Computed properties of GeMoCS (P-6m2)

This crystal was derived from TiMoCS (P-6m2; itself made from Nb2SC by substitution) by replacing Ti by Ge.

How was it computed?
The geometry is from PBE (VASP, 520 eV cutoff) under symmetry constraints. Values from the machine-learned potential MACE-MPA-0 follow a separate relaxation.

Computing times, on virtual CPUs of a shared server
Method | k-points | One run
PBE (VASP) | 13×13×3 | 2.5 min on 1 CPU
MACE-MPA-0 | n/a | under 1 s on 1 CPU
One run is the wall time to compute the 8-atom cell from scratch, at fixed geometry with those k-points, plus any analysis of its bands, orbitals and charges, which differs between methods.

A machine-learned potential finds that this structure, once disturbed, distorts and gains at least 110 meV per atom. The density of states is a broadened average over interpolated bands, and can be 20% or more from the value at the Fermi level itself. The formation energy's elemental references include diamond-cubic C and the S8 molecule.

Where are the atoms?
The crystal is hexagonal, P-6m2 (No. 187), with a = 3.180 Å, c = 12.027 Å. Its sites are C 2g (0, 0, 0.2523); S 1d (1/3, 2/3, 1/2), 1e (2/3, 1/3, 0); Ge 2h (1/3, 2/3, 0.1519); Mo 2i (2/3, 1/3, 0.3649).

What is known of its stability?
At 0 K, MACE-MPA-0 finds it unstable, with imaginary vibration at the zone centre (down to 185i cm⁻¹). In PBE it is unstable against its elements.

What does the calculation predict?
Property | Method and value
Formation energy (eV/atom) | PBE gives 0.343, MACE-MPA-0 gives 0.297
Volume per atom (Å³) | PBE gives 13.17, MACE-MPA-0 gives 14.65
Density of states at E_F (states/eV per atom) | PBE gives 0.54

It has no band gap in PBE, and the states at the Fermi level are mainly Mo d.